Relaxed structures from a DFT study of H on O's site in Si2ON2 (Cmc21)

They can include metastable forms and reference structures, such as a clean host or a free molecule. Learned potentials proposed many of the starting structures, and made any amorphous part.

A periodic cell (HN32O15Si32, charge -3), relaxed in r2SCAN:
80
Lattice="8.8846 -5.5009 0 -8.8846 -5.5009 0 0 -5.5009 -9.712" pbc="T T T"
Si -2.807 -13.013 -9.686
Si -1.595 -10.196 -9.699
Si -2.905 -7.448 -9.701
Si 2.858 -7.363 -9.666
O -4.39 -12.715 -9.462
Si 7.688 -10.247 -9.542
O -0.017 -9.851 -9.495
O 4.402 -12.67 -9.435
N 2.32 -14.397 -8.987
N 6.943 -11.776 -8.973
N 1.951 -11.638 -8.966
N -2.533 -8.977 -8.958
N 2.512 -8.946 -8.97
N -2.357 -14.48 -8.916
N -6.962 -11.743 -8.935
N -1.944 -11.704 -8.94
H 8.368 -10.327 -8.057
Si -6.102 -9.092 -7.371
Si -1.584 -11.832 -7.272
Si 1.586 -11.804 -7.297
Si -2.903 -9.059 -7.28
Si 6.05 -9.11 -7.282
Si 2.879 -9.043 -7.303
Si -1.465 -6.259 -7.327
Si 1.564 -6.323 -7.345
O -4.496 -9.353 -7.095
O 4.456 -9.359 -7.092
O 0.002 -12.081 -7.03
O 0.033 -6.752 -6.871
N -2.451 -13.101 -6.499
N 2.46 -13.068 -6.534
N -6.96 -10.313 -6.526
N -2.012 -10.339 -6.511
N 1.982 -10.307 -6.527
N -2.455 -7.573 -6.536
N 2.526 -7.553 -6.526
N 6.793 -10.39 -6.425
Si 1.594 -10.157 -4.854
Si -6.034 -7.407 -4.867
Si -2.856 -7.442 -4.876
Si 2.887 -7.392 -4.881
Si 1.562 -4.654 -4.875
Si -1.58 -10.184 -4.848
Si 6.038 -7.438 -4.835
Si -1.612 -4.709 -4.822
O 0.003 -9.854 -4.667
O -4.442 -7.126 -4.649
O 4.469 -7.082 -4.62
O -0.028 -4.365 -4.618
N -1.929 -11.699 -4.085
N 1.966 -11.653 -4.078
N -6.418 -8.903 -4.094
N -2.484 -8.943 -4.083
N 2.515 -8.895 -4.133
N 6.375 -8.949 -4.065
N -1.966 -6.21 -4.06
N 1.984 -6.142 -4.114
Si -2.813 -9.125 -2.383
Si 2.834 -9.045 -2.446
Si -1.559 -6.349 -2.405
Si 1.625 -6.267 -2.445
Si 7.307 -6.334 -2.385
Si -7.335 -6.248 -2.363
Si -2.912 -3.604 -2.404
Si 2.886 -3.501 -2.42
O -0.004 -12.238 -2.217
O 4.398 -9.468 -2.194
O -4.426 -9.363 -2.207
O 0.04 -6.537 -2.247
N 1.741 -10.159 -1.767
N -2.44 -7.602 -1.652
N 6.345 -7.596 -1.671
N -6.345 -7.493 -1.668
N 2.632 -7.467 -1.746
N -1.982 -4.846 -1.655
N 1.957 -4.755 -1.681
N -1.921 -10.357 -1.633
Si 0.822 -9.277 -0.423
Si 2.804 -7.436 -0.01
Si 1.576 -4.64 -0.007

A periodic cell (HN64O31Si64, charge +1), relaxed in r2SCAN:
160
Lattice="-8.8846 0 9.712 8.8846 0 9.712 -8.8846 11.0019 0" pbc="T T T"
N -6.391 7.564 0.758
Si -1.569 4.681 2.435
Si -6.013 7.415 2.432
Si -2.85 1.929 2.454
Si -7.31 10.165 2.455
O -4.442 7.095 2.674
O -8.884 9.838 2.652
N -1.924 0.682 3.19
N 1.924 0.683 3.19
N -2.491 3.436 3.192
N -6.943 6.181 3.183
N -6.379 8.931 3.187
Si -1.569 0.827 4.876
Si 1.57 0.827 4.875
Si -6.014 3.584 4.853
Si -2.87 3.582 4.867
Si -7.314 6.332 4.856
Si -1.57 6.329 4.859
Si -11.758 9.078 4.865
Si -6.01 9.079 4.865
O 0 1.156 5.12
O -4.443 3.903 5.106
O -8.884 6.659 5.105
O -4.44 9.409 5.107
N -6.388 2.072 5.609
N -2.508 2.064 5.615
N 2.508 2.065 5.615
N -6.944 4.821 5.609
N -1.94 4.819 5.615
N -6.382 7.569 5.612
N -2.497 7.57 5.611
N -10.825 10.316 5.615
N -6.944 10.316 5.616
Si -6.011 1.941 7.272
Si -2.874 1.919 7.291
Si 2.874 1.92 7.291
Si -7.316 4.681 7.279
Si -1.571 4.668 7.288
Si 1.571 4.668 7.287
Si -11.757 7.423 7.286
Si -6.011 7.424 7.285
Si -2.87 7.413 7.28
Si -10.456 10.171 7.291
Si -7.312 10.171 7.292
Si -1.57 10.156 7.275
O -4.452 1.59 7.54
O 4.452 1.59 7.54
O -8.884 4.344 7.534
O 0 4.34 7.537
O -4.441 7.095 7.534
O -8.884 9.847 7.535
N -6.955 0.688 8.033
N -1.944 0.681 8.041
N 1.944 0.681 8.041
N -6.396 3.434 8.042
N -2.509 3.432 8.041
N 2.51 3.433 8.041
N -10.827 6.184 8.04
N -6.941 6.185 8.039
N -1.942 6.18 8.041
N 1.942 6.181 8.041
N -11.389 8.932 8.042
N -6.379 8.934 8.042
N -2.497 8.929 8.04
Si -7.202 0.789 9.698
Si -1.571 0.824 9.715
Si 1.572 0.825 9.715
Si 7.204 0.788 9.698
Si -11.736 3.598 9.71
Si -6.032 3.6 9.71
Si -2.876 3.569 9.715
Si 2.877 3.57 9.715
Si -10.453 6.341 9.711
Si -7.315 6.342 9.711
Si -1.57 6.317 9.713
Si 1.571 6.318 9.713
Si -14.895 9.054 9.709
Si -11.758 9.082 9.715
Si -6.01 9.083 9.715
Si -2.873 9.053 9.709
H -8.886 1.018 9.874
O 0 1.153 9.961
O -4.458 3.866 9.97
O 4.459 3.866 9.97
O 0 6.643 9.963
O -8.884 6.67 9.959
O -13.336 9.412 9.962
O -4.433 9.412 9.962
N -6.462 2.086 10.485
N -2.503 2.061 10.467
N 2.504 2.063 10.467
N 6.462 2.085 10.485
N -10.818 4.827 10.47
N -6.951 4.829 10.47
N -1.953 4.812 10.468
N 1.954 4.813 10.468
N -11.391 7.57 10.467
N -6.378 7.571 10.467
N -2.494 7.562 10.471
N -15.839 10.308 10.475
N -10.828 10.317 10.47
N -6.94 10.318 10.47
N -1.929 10.307 10.475
Si -2.878 1.92 12.137
Si 2.879 1.921 12.137
Si -7.315 4.681 12.147
Si -1.573 4.668 12.14
Si 1.573 4.668 12.14
Si -11.755 7.424 12.142
Si -6.014 7.425 12.142
Si -2.871 7.414 12.144
Si -10.458 10.174 12.142
Si -7.31 10.175 12.142
Si -6.034 1.93 12.166
Si -1.574 10.164 12.166
O -4.462 1.595 12.355
O 4.462 1.595 12.355
O -8.884 4.342 12.385
O 0 4.341 12.38
O -4.442 7.095 12.387
O -8.884 9.86 12.391
N -1.954 0.682 12.898
N 1.954 0.683 12.898
N -6.391 3.438 12.904
N -2.505 3.429 12.893
N 2.506 3.43 12.893
N -10.826 6.186 12.897
N -6.943 6.186 12.897
N -1.941 6.179 12.895
N -11.385 8.933 12.895
N -6.383 8.934 12.896
N -2.504 8.93 12.899
Si -1.572 0.829 14.565
Si 1.573 0.829 14.565
Si -6.013 3.582 14.58
Si -2.869 3.583 14.565
Si -7.314 6.33 14.571
Si -1.57 6.331 14.568
Si -11.756 9.077 14.566
Si -6.013 9.078 14.567
O 0 1.151 14.814
O -4.44 3.903 14.818
O -8.884 6.656 14.818
O -4.443 9.409 14.819
N -2.496 2.071 15.322
N -6.943 4.82 15.327
N -1.94 4.82 15.321
N -6.387 7.572 15.323
N -2.502 7.567 15.324
N -10.825 10.319 15.326
N -6.943 10.32 15.326
Si -2.873 1.94 16.984
Si -1.568 4.681 16.992
Si -6.014 7.414 16.992
Si -7.314 10.156 16.987
O -4.444 7.096 17.246
O -8.885 9.856 17.262
N -1.93 0.686 17.745
N -2.487 3.433 17.754
N -6.386 8.931 17.752

A periodic cell (HN64O31Si64, charge -1), relaxed in r2SCAN:
160
Lattice="-8.8846 0 9.712 8.8846 0 9.712 -8.8846 11.0019 0" pbc="T T T"
N -6.385 7.555 0.749
N -2.359 2.083 0.776
Si -2.824 1.917 2.4
Si -1.581 4.682 2.423
Si -6.016 7.41 2.422
Si -7.32 10.151 2.441
O -4.441 7.091 2.665
O -8.882 9.84 2.736
N -1.912 0.695 3.192
N 1.935 0.661 3.201
N -2.499 3.441 3.183
N -6.943 6.167 3.176
N -6.378 8.916 3.186
Si -7.314 6.324 4.849
Si -11.748 9.098 4.831
Si -1.568 0.834 4.861
Si 1.571 0.819 4.871
Si -6.021 3.566 4.863
Si -2.875 3.577 4.851
Si -1.576 6.332 4.857
Si -6.016 9.07 4.857
O 0.004 1.164 5.141
O -4.449 3.901 5.104
O -8.887 6.655 5.088
O -4.444 9.399 5.099
N -6.402 2.062 5.624
N -2.517 2.067 5.615
N 2.52 2.054 5.615
N -6.942 4.817 5.606
N -1.948 4.821 5.612
N -6.385 7.559 5.61
N -2.494 7.577 5.611
N -10.827 10.326 5.613
N -6.945 10.306 5.617
Si -6.076 1.899 7.313
Si -2.915 1.924 7.284
Si 2.916 1.907 7.287
Si -7.325 4.678 7.277
Si -1.582 4.673 7.288
Si 1.573 4.652 7.289
Si -11.76 7.44 7.269
Si -6.006 7.42 7.283
Si -2.864 7.449 7.291
Si -10.462 10.186 7.284
Si -7.308 10.17 7.293
O -4.488 1.583 7.547
O 4.486 1.561 7.529
O -0.006 4.326 7.539
O -8.904 4.405 7.483
O -4.435 7.095 7.522
O -8.887 9.864 7.546
N -1.961 0.695 8.036
N 1.966 0.677 8.04
N -6.429 3.425 8.038
N -2.545 3.446 8.033
N 2.533 3.425 8.037
N -10.833 6.208 8.028
N -6.934 6.183 8.036
N -1.936 6.196 8.029
N 1.94 6.171 8.035
N -11.393 8.946 8.035
N -6.376 8.93 8.041
N -2.512 8.965 8.026
N -7.037 0.672 8.056
H -9.348 2.42 9.103
Si 7.761 1.105 9.603
Si -7.589 0.769 9.737
Si -1.573 0.838 9.706
Si 1.583 0.823 9.711
Si -6.106 3.533 9.718
Si -11.691 3.555 9.715
Si -2.923 3.577 9.708
Si 2.912 3.562 9.715
Si -10.452 6.349 9.699
Si -7.307 6.341 9.707
Si -1.59 6.349 9.708
Si 1.576 6.31 9.712
Si -14.914 9.083 9.718
Si -11.765 9.09 9.71
Si -5.976 9.088 9.713
Si -2.802 9.184 9.717
O 0.005 1.142 9.942
O -8.878 6.694 9.935
O -4.513 3.794 9.977
O 4.488 3.839 9.986
O -0.002 6.6 9.965
O -13.337 9.406 9.961
O -4.411 9.441 9.956
N -2.485 7.616 10.448
N -1.829 10.394 10.422
N -6.598 2.056 10.474
N -2.49 2.081 10.459
N 2.504 2.06 10.468
N -10.819 4.849 10.459
N -6.955 4.832 10.468
N -2.017 4.842 10.455
N 1.978 4.805 10.462
N -11.383 7.583 10.462
N -6.362 7.571 10.46
N -15.845 10.296 10.485
N -10.837 10.331 10.461
N -6.938 10.311 10.464
Si -6.084 1.909 12.11
Si -2.903 1.93 12.121
Si 2.897 1.913 12.137
Si -7.319 4.676 12.14
Si -1.599 4.684 12.118
Si 1.571 4.655 12.129
Si -11.755 7.429 12.134
Si -6.004 7.422 12.137
Si -2.862 7.459 12.116
Si -10.472 10.188 12.136
Si -7.311 10.174 12.137
Si -1.55 10.207 12.086
O -4.489 1.609 12.288
O -0.017 4.347 12.331
O 4.474 1.604 12.353
O -8.892 4.363 12.39
O -4.432 7.107 12.378
O -8.893 9.879 12.381
N -1.985 0.69 12.889
N 1.971 0.672 12.896
N -6.409 3.421 12.892
N -2.525 3.442 12.88
N 2.494 3.417 12.898
N -10.829 6.194 12.894
N -6.931 6.182 12.896
N -1.945 6.201 12.874
N -11.388 8.938 12.89
N -6.398 8.925 12.895
N -2.501 8.967 12.87
Si -1.579 6.345 14.549
Si -1.587 0.837 14.561
Si 1.572 0.822 14.564
Si -6.023 3.567 14.563
Si -2.882 3.588 14.558
Si -7.313 6.322 14.57
Si -11.752 9.085 14.567
Si -6.016 9.077 14.567
O -0.005 1.148 14.769
O -4.456 3.916 14.796
O -8.885 6.652 14.807
O -4.442 9.404 14.801
N -2.501 2.085 15.31
N -6.952 4.807 15.324
N -1.965 4.841 15.303
N -6.39 7.566 15.323
N -2.499 7.588 15.308
N -10.833 10.328 15.311
N -6.938 10.316 15.324
Si -2.819 1.918 17.005
Si -1.598 4.694 16.981
Si -6.021 7.422 16.998
Si -10.444 10.191 16.993
Si -7.331 10.16 16.995
O -4.445 7.104 17.228
O -8.887 9.758 17.189
N -1.822 0.714 17.71
N -2.538 3.466 17.725
N -6.384 8.932 17.752

A periodic cell (HN64O31Si64, charge -3), relaxed in r2SCAN:
160
Lattice="-8.8846 0 9.712 8.8846 0 9.712 -8.8846 11.0019 0" pbc="T T T"
N -6.377 7.567 0.744
N -2.336 2.14 0.759
Si -2.78 1.914 2.368
Si -1.59 4.702 2.433
Si -6.017 7.436 2.419
Si -7.334 10.181 2.43
O -4.444 7.113 2.654
O -8.871 9.872 2.805
N -1.959 0.666 3.212
N 1.995 0.665 3.204
N -2.457 3.433 3.201
N -6.928 6.182 3.177
N -6.383 8.933 3.182
Si -1.562 0.825 4.848
Si -6 9.082 4.849
Si 1.589 0.826 4.857
Si -5.993 3.571 4.862
Si -2.841 3.571 4.854
Si -7.296 6.33 4.853
Si -1.576 6.341 4.864
Si -11.73 9.088 4.851
O 0.017 1.151 5.119
O -4.42 3.895 5.101
O -8.87 6.655 5.091
O -4.428 9.4 5.089
N -6.374 2.068 5.617
N -2.478 2.071 5.628
N 2.517 2.071 5.616
N -6.908 4.826 5.605
N -1.933 4.825 5.619
N -6.373 7.571 5.611
N -2.495 7.575 5.616
N -10.821 10.329 5.633
N -6.924 10.318 5.62
Si -6.046 1.899 7.31
Si -2.88 1.932 7.289
Si 2.93 1.923 7.285
Si -7.306 4.677 7.278
Si -1.573 4.687 7.291
Si 1.577 4.668 7.286
Si -11.741 7.442 7.291
Si -5.993 7.426 7.286
Si -2.846 7.479 7.302
Si -10.45 10.193 7.295
Si -7.293 10.18 7.291
O -8.888 4.422 7.438
O -4.452 1.601 7.534
O 4.489 1.609 7.53
O 0.003 4.347 7.541
O -4.424 7.104 7.52
O -8.873 9.877 7.547
N -6.969 0.659 8.042
N 1.972 0.689 8.038
N -6.388 3.435 8.031
N -2.506 3.444 8.042
N 2.513 3.434 8.036
N -10.808 6.218 8.042
N -6.917 6.184 8.042
N -1.931 6.199 8.033
N 1.952 6.182 8.037
N -6.382 8.93 8.043
N -11.38 8.956 8.049
N -2.497 8.976 8.033
N -1.943 0.699 8.051
Si -7.534 0.834 9.725
Si -1.566 0.846 9.721
Si 1.593 0.831 9.709
Si -6.048 3.545 9.718
Si -11.705 3.571 9.705
Si -2.884 3.586 9.716
Si 2.902 3.577 9.708
Si -7.295 6.332 9.716
Si -1.586 6.341 9.712
Si 1.576 6.328 9.711
Si -10.451 6.356 9.717
Si -14.912 9.102 9.716
Si -11.754 9.107 9.722
Si -5.972 9.084 9.713
Si -2.791 9.153 9.738
O 0.015 1.157 9.947
O -4.46 3.891 9.949
O -8.869 6.672 9.947
O -4.42 9.398 9.945
O 4.466 3.873 9.967
O 0.002 6.631 9.959
O -13.328 9.417 9.963
Si -9.376 2.148 10.066
N -6.379 2.031 10.449
N -2.547 7.531 10.441
N -2.492 2.08 10.473
N 2.501 2.075 10.466
N -6.918 4.834 10.479
N -1.934 4.812 10.456
N 1.963 4.817 10.463
N -10.885 4.897 10.491
N -11.365 7.608 10.472
N -6.373 7.577 10.472
N -1.846 10.233 10.49
N -15.853 10.303 10.473
N -10.822 10.343 10.477
N -6.928 10.321 10.463
H -8.943 2.19 11.521
Si -6.029 1.917 12.114
Si 2.921 1.927 12.129
Si -7.315 4.691 12.143
Si -1.566 4.689 12.13
Si 1.59 4.669 12.136
Si -11.755 7.445 12.141
Si -5.984 7.43 12.142
Si -2.845 7.457 12.123
Si -7.29 10.184 12.139
Si -1.552 10.187 12.078
Si -2.866 1.941 12.152
Si -10.452 10.201 12.158
O 4.496 1.639 12.32
O -4.442 1.637 12.382
O 0.012 4.351 12.37
O -8.89 4.52 12.449
O -4.418 7.113 12.403
O -8.87 9.877 12.378
N -1.938 0.705 12.904
N 1.992 0.686 12.892
N -6.422 3.424 12.892
N 2.518 3.431 12.897
N -2.502 3.463 12.88
N -10.862 6.206 12.915
N -6.895 6.19 12.907
N -1.924 6.199 12.883
N -6.372 8.939 12.896
N -2.463 8.927 12.923
N -11.383 8.951 12.889
Si -1.58 0.843 14.609
Si 1.581 0.834 14.564
Si -6.024 3.578 14.556
Si -2.884 3.6 14.557
Si -7.304 6.334 14.567
Si -1.566 6.347 14.558
Si -11.725 9.094 14.578
Si -6 9.087 14.573
O 0.013 1.179 14.759
O -4.461 3.954 14.77
O -8.879 6.663 14.799
O -4.427 9.401 14.827
N -2.532 2.104 15.285
N -6.952 4.817 15.323
N -1.964 4.851 15.307
N -6.377 7.572 15.327
N -2.478 7.585 15.337
N -10.781 10.301 15.294
N -6.927 10.326 15.315
Si -2.775 1.904 17.02
Si -1.591 4.696 16.985
Si -6.006 7.432 17.002
Si -7.331 10.165 16.995
Si -10.424 10.263 17.04
O -4.43 7.105 17.239
O -8.868 9.73 17.182
N -1.742 0.784 17.589
N -2.555 3.503 17.714
N -6.362 8.938 17.748

A periodic cell (HN64O31Si64, charge -2, atomic moments summing to 0.3 μB), relaxed in r2SCAN:
160
Lattice="-8.8846 0 9.712 8.8846 0 9.712 -8.8846 11.0019 0" pbc="T T T"
N -6.379 7.556 0.748
Si -2.838 1.92 2.393
Si -1.589 4.683 2.425
Si -6.021 7.428 2.424
Si -10.419 10.227 2.383
Si -7.346 10.173 2.433
O -4.446 7.106 2.672
O -8.888 9.813 2.792
N -1.953 0.693 3.212
N 1.96 0.656 3.217
N -2.499 3.443 3.188
N -6.945 6.177 3.176
N -6.39 8.927 3.187
Si -11.743 9.104 4.833
Si -1.573 0.839 4.862
Si 1.574 0.819 4.87
Si -6.019 3.572 4.861
Si -2.871 3.583 4.853
Si -7.312 6.329 4.85
Si -1.579 6.341 4.859
Si -6.02 9.077 4.853
O 0.004 1.156 5.134
O -4.447 3.908 5.1
O -8.886 6.656 5.09
O -4.448 9.402 5.101
N -6.391 2.068 5.613
N -2.499 2.082 5.624
N 2.509 2.061 5.62
N -6.942 4.822 5.605
N -1.953 4.833 5.616
N -6.386 7.566 5.613
N -2.49 7.59 5.618
N -10.831 10.333 5.625
N -6.942 10.311 5.628
Si -6.06 1.89 7.31
Si -2.894 1.939 7.288
Si 2.91 1.917 7.288
Si -7.32 4.676 7.278
Si -1.583 4.687 7.29
Si 1.572 4.662 7.284
Si -11.757 7.445 7.277
Si -6.004 7.426 7.285
Si -2.857 7.468 7.299
Si -10.46 10.193 7.292
Si -7.306 10.176 7.299
O -4.462 1.612 7.536
O 4.477 1.584 7.531
O -0.007 4.347 7.532
O -8.902 4.414 7.483
O -4.431 7.112 7.525
O -8.885 9.869 7.552
N -6.982 0.666 8.042
N -1.951 0.704 8.043
N 1.963 0.685 8.045
N -6.421 3.426 8.027
N 2.512 3.429 8.04
N -2.526 3.455 8.044
N -10.835 6.211 8.036
N -6.929 6.185 8.036
N -1.938 6.204 8.036
N 1.944 6.175 8.034
N -6.375 8.934 8.046
N -11.392 8.953 8.042
N -2.5 8.977 8.037
H -9.283 2.431 9.214
Si -7.695 0.751 9.739
Si -1.574 0.844 9.714
Si 1.585 0.829 9.716
Si 7.842 1.082 9.705
Si -11.719 3.548 9.724
Si -6.107 3.512 9.713
Si -2.923 3.585 9.714
Si 2.897 3.578 9.714
Si -10.459 6.346 9.709
Si -7.309 6.332 9.708
Si 1.576 6.322 9.71
Si -1.588 6.354 9.713
Si -14.924 9.096 9.719
Si -11.768 9.095 9.715
Si -5.979 9.086 9.717
Si -2.8 9.183 9.727
O -8.882 6.68 9.94
O 0.006 1.15 9.954
O -4.511 3.82 9.964
O 4.462 3.896 9.967
O -0.001 6.621 9.959
O -13.339 9.409 9.962
O -4.415 9.422 9.966
N -1.836 10.373 10.443
N -6.584 2.037 10.452
N -2.493 2.086 10.465
N 2.504 2.071 10.468
N 6.437 2.068 10.47
N -10.836 4.849 10.466
N -6.957 4.824 10.465
N -2.005 4.844 10.461
N 1.951 4.811 10.463
N -11.38 7.591 10.471
N -6.374 7.571 10.464
N -2.485 7.61 10.455
N -15.867 10.284 10.487
N -10.839 10.338 10.469
N -6.932 10.318 10.467
Si -6.098 1.904 12.089
Si -2.911 1.938 12.129
Si 2.889 1.924 12.14
Si -7.325 4.673 12.135
Si -1.602 4.689 12.129
Si 1.563 4.667 12.133
Si -11.759 7.439 12.143
Si -6.005 7.425 12.137
Si -2.858 7.469 12.123
Si -10.472 10.198 12.145
Si -7.31 10.181 12.139
O -4.494 1.627 12.299
O 4.457 1.619 12.383
O -8.898 4.392 12.4
O -0.021 4.358 12.354
O -4.431 7.114 12.374
O -8.893 9.883 12.379
N -1.984 0.701 12.896
N 1.959 0.683 12.892
N -6.422 3.417 12.89
N -2.525 3.447 12.891
N 2.486 3.43 12.897
N -10.84 6.199 12.9
N -6.925 6.18 12.894
N -1.948 6.205 12.883
N -11.387 8.948 12.899
N -6.395 8.93 12.892
N -2.496 8.971 12.878
Si -1.589 0.846 14.574
Si 1.576 0.827 14.568
Si -6.031 3.564 14.556
Si -2.886 3.588 14.572
Si -7.31 6.325 14.565
Si -1.58 6.348 14.557
Si -11.751 9.101 14.579
Si -6.013 9.081 14.565
O -0.003 1.155 14.767
O -4.463 3.913 14.795
O -8.884 6.654 14.802
O -4.439 9.402 14.804
N -2.501 2.093 15.326
N -6.951 4.811 15.32
N -1.969 4.846 15.312
N -6.386 7.567 15.321
N -2.493 7.594 15.317
N -10.843 10.344 15.327
N -6.933 10.318 15.311
Si -2.81 1.914 17.033
Si -1.6 4.694 16.991
Si -6.021 7.43 16.999
Si -10.43 10.224 17.019
Si -7.323 10.18 16.995
O -8.878 9.746 17.135
O -4.443 7.107 17.227
N -1.819 0.731 17.745
N -2.538 3.474 17.736
N -6.383 8.934 17.75

A periodic cell (HN64O31Si64, atomic moments summing to 0.6 μB), relaxed in r2SCAN:
160
Lattice="-8.8846 0 9.712 8.8846 0 9.712 -8.8846 11.0019 0" pbc="T T T"
N -6.371 7.556 0.754
Si -2.913 1.932 2.441
Si -1.58 4.675 2.427
Si -6.014 7.422 2.431
Si -7.306 10.178 2.422
O -4.441 7.099 2.682
O -8.889 9.88 2.652
N -1.959 0.693 3.172
N 1.951 0.691 3.171
N -2.513 3.44 3.184
N -6.944 6.186 3.185
N -6.394 8.931 3.185
Si -1.578 0.832 4.845
Si 1.57 0.831 4.845
Si -6.018 3.581 4.857
Si -2.873 3.585 4.859
Si -7.315 6.329 4.859
Si -1.573 6.333 4.854
Si -11.757 9.079 4.854
Si -6.019 9.08 4.856
O -0.004 1.151 5.08
O -4.446 3.907 5.106
O -8.887 6.654 5.104
O -4.446 9.404 5.101
N -6.385 2.069 5.607
N -2.491 2.075 5.608
N 2.485 2.075 5.606
N -6.946 4.819 5.615
N -1.946 4.825 5.609
N -6.389 7.57 5.612
N -2.505 7.568 5.607
N -10.832 10.325 5.604
N -6.943 10.325 5.606
Si -5.995 1.926 7.275
Si -2.853 1.927 7.282
Si 2.846 1.928 7.281
Si -7.315 4.668 7.289
Si -1.573 4.678 7.281
Si 1.567 4.678 7.281
Si -11.753 7.424 7.283
Si -6.02 7.422 7.284
Si -2.874 7.42 7.281
Si -10.456 10.175 7.277
Si -7.316 10.175 7.279
Si -1.586 10.178 7.287
O -4.423 1.615 7.521
O 4.416 1.614 7.52
O -8.889 4.338 7.534
O -0.003 4.354 7.522
O -4.447 7.096 7.527
O -8.886 9.844 7.519
N -6.88 0.668 8.034
N -1.937 0.681 8.038
N 1.93 0.683 8.039
N -6.375 3.432 8.041
N -2.482 3.432 8.04
N 2.475 3.432 8.04
N -10.827 6.183 8.039
N -6.949 6.182 8.039
N -1.944 6.184 8.038
N 1.942 6.182 8.038
N -11.373 8.931 8.037
N -6.393 8.933 8.035
N -2.499 8.924 8.038
Si -7.216 0.841 9.722
Si -1.575 0.831 9.714
Si 1.567 0.831 9.714
Si 7.211 0.842 9.719
Si -5.973 3.599 9.709
Si -2.851 3.589 9.711
Si 2.844 3.588 9.711
Si 5.967 3.598 9.707
Si -10.461 6.32 9.713
Si -7.317 6.322 9.712
Si -1.569 6.332 9.711
Si 1.567 6.331 9.71
Si -14.885 9.062 9.707
Si -11.742 9.076 9.709
Si -6.031 9.076 9.71
Si -2.889 9.061 9.707
H -8.89 1.094 9.895
O -4.412 3.973 9.937
O 4.405 3.966 9.939
O -13.314 9.399 9.94
O -4.459 9.393 9.948
O -0.004 1.157 9.963
O -8.889 6.64 9.963
O -0.001 6.678 9.951
N -6.263 2.079 10.471
N -2.51 2.07 10.468
N 2.497 2.072 10.47
N 6.267 2.083 10.472
N -10.843 4.812 10.467
N -6.937 4.811 10.466
N -1.915 4.818 10.466
N 1.911 4.818 10.467
N -11.383 7.566 10.464
N -6.397 7.566 10.466
N -2.511 7.557 10.467
N -15.789 10.308 10.471
N -10.824 10.321 10.466
N -6.948 10.322 10.466
N -1.994 10.311 10.471
Si -2.855 1.925 12.149
Si 2.849 1.925 12.149
Si -7.314 4.672 12.139
Si -1.569 4.678 12.143
Si 1.564 4.678 12.144
Si -11.756 7.426 12.138
Si -6.02 7.425 12.138
Si -2.875 7.422 12.142
Si -10.455 10.172 12.14
Si -7.319 10.172 12.14
Si -1.587 10.18 12.133
Si -5.978 1.931 12.154
O -4.417 1.595 12.444
O 4.411 1.592 12.438
O -8.89 4.34 12.373
O -0.002 4.35 12.404
O -4.449 7.098 12.385
O -8.887 9.831 12.382
N -1.922 0.684 12.894
N 1.919 0.683 12.896
N -6.379 3.439 12.896
N -2.497 3.439 12.895
N 2.492 3.439 12.897
N -10.824 6.188 12.891
N -6.951 6.185 12.891
N -1.945 6.185 12.897
N -11.389 8.936 12.893
N -6.386 8.936 12.893
N -2.498 8.932 12.895
Si -1.571 0.827 14.572
Si 1.565 0.826 14.574
Si -6.018 3.584 14.57
Si -2.872 3.582 14.566
Si -7.316 6.333 14.566
Si -1.574 6.33 14.57
Si -11.758 9.08 14.567
Si -6.017 9.079 14.567
O -0.003 1.159 14.832
O -4.445 3.908 14.816
O -8.887 6.66 14.815
O -4.444 9.404 14.812
N -2.507 2.07 15.317
N -6.946 4.824 15.321
N -1.945 4.82 15.326
N -6.384 7.567 15.319
N -2.501 7.57 15.322
N -10.825 10.315 15.319
N -6.952 10.312 15.32
Si -2.897 1.927 16.986
Si -1.578 4.669 17
Si -6.016 7.42 16.993
Si -7.309 10.176 16.999
O -4.442 7.102 17.239
O -8.89 9.895 17.255
N -2.009 0.672 17.744
N -6.395 8.924 17.75
N -2.519 3.435 17.75

A periodic cell (HN32O15Si32, charge +1), relaxed in HSE06:
80
Lattice="8.8846 -5.5009 0 -8.8846 -5.5009 0 0 -5.5009 -9.712" pbc="T T T"
H -0.002 -15.493 -9.559
O -4.429 -12.638 -9.454
O 4.43 -12.63 -9.463
O -0.002 -9.831 -9.484
N -6.93 -11.678 -8.959
N -1.943 -11.664 -8.96
N 1.944 -11.661 -8.958
N 6.933 -11.684 -8.958
N -2.492 -8.926 -8.961
N 2.486 -8.923 -8.96
N -2.404 -14.403 -8.947
N 2.405 -14.398 -8.945
Si -1.573 -11.811 -7.285
Si 1.572 -11.807 -7.285
Si -6.04 -9.062 -7.271
Si -2.885 -9.076 -7.294
Si 2.883 -9.072 -7.293
Si 6.04 -9.066 -7.273
Si -1.576 -6.333 -7.272
Si 1.577 -6.329 -7.272
O -4.466 -9.394 -7.097
O 4.464 -9.394 -7.102
O 0.001 -6.655 -7.081
O 0 -12.125 -7.046
N -2.487 -13.061 -6.529
N 2.487 -13.056 -6.528
N -6.96 -10.311 -6.532
N -1.965 -10.312 -6.528
N 1.964 -10.308 -6.528
N 6.957 -10.316 -6.532
N -2.511 -7.566 -6.535
N 2.513 -7.561 -6.535
Si -1.572 -10.16 -4.863
Si 1.572 -10.156 -4.863
Si -6.014 -7.407 -4.858
Si -2.875 -7.409 -4.861
Si 2.876 -7.404 -4.86
Si 6.015 -7.41 -4.859
Si -1.569 -4.66 -4.852
Si 1.567 -4.657 -4.852
O 0 -9.838 -4.626
O -4.444 -7.086 -4.615
O 4.446 -7.084 -4.614
O -0.001 -4.332 -4.601
N -1.94 -11.671 -4.104
N 1.944 -11.666 -4.104
N -6.383 -8.918 -4.106
N -2.496 -8.918 -4.108
N 2.494 -8.913 -4.107
N 6.379 -8.923 -4.106
N -1.944 -6.171 -4.108
N 1.945 -6.167 -4.107
Si -2.874 -9.056 -2.446
Si 2.871 -9.052 -2.445
Si -7.315 -6.335 -2.444
Si -1.569 -6.315 -2.438
Si 1.567 -6.312 -2.438
Si 7.318 -6.337 -2.443
Si -2.88 -3.576 -2.437
Si 2.877 -3.573 -2.437
O 0.002 -12.14 -2.167
O -4.435 -9.398 -2.179
O 4.431 -9.395 -2.177
O -0.001 -6.64 -2.185
N -1.931 -10.307 -1.686
N 1.929 -10.305 -1.685
N -6.376 -7.557 -1.679
N -2.49 -7.562 -1.677
N 2.488 -7.558 -1.677
N 6.38 -7.562 -1.681
N -1.954 -4.813 -1.679
N 1.949 -4.808 -1.679
Si -2.85 -7.398 -0.009
Si 2.85 -7.393 -0.01
Si -7.199 -4.699 -0.022
Si -1.569 -4.66 -0.011
Si 1.565 -4.657 -0.01
Si 7.203 -4.705 -0.023
Si -2.883 -1.94 -0.012
Si 2.884 -1.939 -0.01
